Relaxed structures: CrFeZn2

In CrFeZn2, every Cr atom was replaced by V, Nb, Mo or W. Each began in the structure of CrFeZn2, and the atoms and the lattice relaxed within its symmetry.

CrFeZn2 (P4/mmm), spin-polarized, not the ground state, unstable to distortion according to a learned potential, relaxed in PBEsol (VASP):
{"group": "P4/mmm", "cell": {"a": 3.01, "c": 5.636}, "sites": [["Cr", "1a", 0, 0, 0], ["Fe", "1b", 0, 0, 0.5], ["Zn", "2h", 0.5, 0.5, 0.2582]]}

WFeZn2 (P4/mmm), held on the lattice of CrFeZn2, spin-polarized, relaxed in PBEsol (VASP):
{"group": "P4/mmm", "cell": {"a": 3.01, "c": 5.636}, "sites": [["Fe", "1b", 0, 0, 0.5], ["W", "1a", 0, 0, 0], ["Zn", "2h", 0.5, 0.5, 0.2769]]}
